Relaxed structures: TaCo3

In TaCo3, one Ta atom in 8 was replaced by Cr, Cu or Ru. All runs used one cell of 32 atoms, in which the atoms and the lattice relaxed.

Cr substituting for Ta in TaCo3 (Pm-3m), 1 in 8, relaxed in r2SCAN:
{"group": "Pm-3m", "cell": {"a": 7.164}, "sites": [["Co", "12i", 0, 0.2432, 0.2432], ["Co", "12j", 0.2491, 0.2491, 0.5], ["Cr", "1a", 0, 0, 0], ["Ta", "1b", 0.5, 0.5, 0.5], ["Ta", "3c", 0, 0.5, 0.5], ["Ta", "3d", 0, 0, 0.5]]}

Cr substituting for Ta in TaCo3 (Pm-3m), 1 in 8, relaxed in PBEsol:
{"group": "Pm-3m", "cell": {"a": 7.143}, "sites": [["Co", "12i", 0, 0.2431, 0.2431], ["Co", "12j", 0.2491, 0.2491, 0.5], ["Cr", "1a", 0, 0, 0], ["Ta", "1b", 0.5, 0.5, 0.5], ["Ta", "3c", 0, 0.5, 0.5], ["Ta", "3d", 0, 0, 0.5]]}

Cu substituting for Ta in TaCo3 (Pm-3m), 1 in 8, spin-polarized, relaxed in r2SCAN:
{"group": "Pm-3m", "cell": {"a": 7.221}, "sites": [["Co", "12i", 0, 0.2435, 0.2435], ["Co", "12j", 0.2489, 0.2489, 0.5], ["Cu", "1a", 0, 0, 0], ["Ta", "1b", 0.5, 0.5, 0.5], ["Ta", "3c", 0, 0.5, 0.5], ["Ta", "3d", 0, 0, 0.5]]}

Cu substituting for Ta in TaCo3 (Pm-3m), 1 in 8, spin-polarized, relaxed in PBEsol:
{"group": "Pm-3m", "cell": {"a": 7.174}, "sites": [["Co", "12i", 0, 0.2447, 0.2447], ["Co", "12j", 0.2495, 0.2495, 0.5], ["Cu", "1a", 0, 0, 0], ["Ta", "1b", 0.5, 0.5, 0.5], ["Ta", "3c", 0, 0.5, 0.5], ["Ta", "3d", 0, 0, 0.5]]}

Ru substituting for Ta in TaCo3 (Pm-3m), 1 in 8, relaxed in r2SCAN:
{"group": "Pm-3m", "cell": {"a": 7.181}, "sites": [["Co", "12i", 0, 0.2447, 0.2447], ["Co", "12j", 0.2495, 0.2495, 0.5], ["Ru", "1a", 0, 0, 0], ["Ta", "1b", 0.5, 0.5, 0.5], ["Ta", "3c", 0, 0.5, 0.5], ["Ta", "3d", 0, 0, 0.5]]}

Ru substituting for Ta in TaCo3 (Pm-3m), 1 in 8, relaxed in PBEsol:
{"group": "Pm-3m", "cell": {"a": 7.16}, "sites": [["Co", "12i", 0, 0.2447, 0.2447], ["Co", "12j", 0.2494, 0.2494, 0.5], ["Ru", "1a", 0, 0, 0], ["Ta", "1b", 0.5, 0.5, 0.5], ["Ta", "3c", 0, 0.5, 0.5], ["Ta", "3d", 0, 0, 0.5]]}

Ru substituting for Ta in TaCo3 (Pm-3m), 1 in 8, relaxed in HSE06:
{"group": "Pm-3m", "cell": {"a": 7.153}, "sites": [["Co", "12i", 0, 0.2452, 0.2452], ["Co", "12j", 0.2498, 0.2498, 0.5], ["Ru", "1a", 0, 0, 0], ["Ta", "1b", 0.5, 0.5, 0.5], ["Ta", "3c", 0, 0.5, 0.5], ["Ta", "3d", 0, 0, 0.5]]}

Ru substituting for Ta in TaCo3 (Pm-3m), 1 in 8, relaxed in HSE12s:
{"group": "Pm-3m", "cell": {"a": 7.149}, "sites": [["Co", "12i", 0, 0.2494, 0.2494], ["Co", "12j", 0.2503, 0.2503, 0.5], ["Ru", "1a", 0, 0, 0], ["Ta", "1b", 0.5, 0.5, 0.5], ["Ta", "3c", 0, 0.5, 0.5], ["Ta", "3d", 0, 0, 0.5]]}
